Cubic Cd6SnO8 from first principles

The starting structure is a calculated one from the Open Quantum Materials Database.

Structure relaxed by r2SCAN in our DFT code. Also run on that structure: the hybrid HSE06 (our DFT code).

Computing times, on virtual CPUs of a shared AMD EPYC server
Method | k-points | One run
r2SCAN (our DFT code) | 5×5×5 | 23 s on 1 CPU
rSCAN (VASP) | 5×5×5 | not given
MS1 (VASP) | 5×5×5 | not given
HSE06 (our DFT code) | 3×3×3 | 29 s on 2 CPUs
LC-ωPBE (our DFT code) | 3×3×3 | 43 s on 2 CPUs
One run is the wall time to compute the 15-atom cell from scratch, at fixed geometry with those k-points, plus any analysis of its bands, orbitals and charges, which differs between methods.

For the thermal conductivity, force constants were fitted to randomly displaced supercells, with k-meshes of their own, for the phonons' Boltzmann equation with three-phonon, four-phonon and isotope scattering. The crystal is perfect, ordered and at its 0 K volume, and conduction and scattering by electrons are left out. With r2SCAN or PBEsol, half of about 90 measured crystals came within a fifth and nine in ten within a factor of 2, not counting the softest and most anharmonic, for which no value is given. Heat that tunnels between modes is added, by Wigner's formula. A learned potential lacks long-range dipole forces, and is typically 10 to 25% from DFT.

The crystal is cubic (Fm-3m). Its primitive cell in POSCAR format:
Cd6SnO8
1.0
0 4.6848 4.6848
4.6848 0 4.6848
4.6848 4.6848 0
O Cd Sn
8 6 1
Direct
0.25 0.25 0.25
0.75 0.75 0.75
0.7776 0.2224 0.2224
0.2224 0.7776 0.7776
0.2224 0.7776 0.2224
0.7776 0.2224 0.7776
0.2224 0.2224 0.7776
0.7776 0.7776 0.2224
0.5 0 0
0.5 0 0.5
0 0.5 0.5
0 0.5 0
0.5 0.5 0
0 0 0.5
0 0 0

Property | Method and value
Band gap (eV) | r2SCAN gives 0.57, HSE06 gives 1.44
Formation energy (eV/atom) | r2SCAN gives −1.377
Volume per atom (Å³) | r2SCAN gives 13.71
Mean lattice thermal conductivity at 300 K (W/(m K)) | r2SCAN gives 4.36

In r2SCAN the valence edge is mainly O p; the conduction edge is mainly Cd s and O s. LC-ωPBE typically makes a semiconductor's gap 4.5 eV too wide. The hybrid LC-ωPBE in our DFT code disagrees on the band gap, giving 6.62 eV. All-electron PBEsol in the program FLEUR disagrees on the band gap, giving 0.00 eV.

At 0 K, r2SCAN finds no imaginary vibration at the zone centre.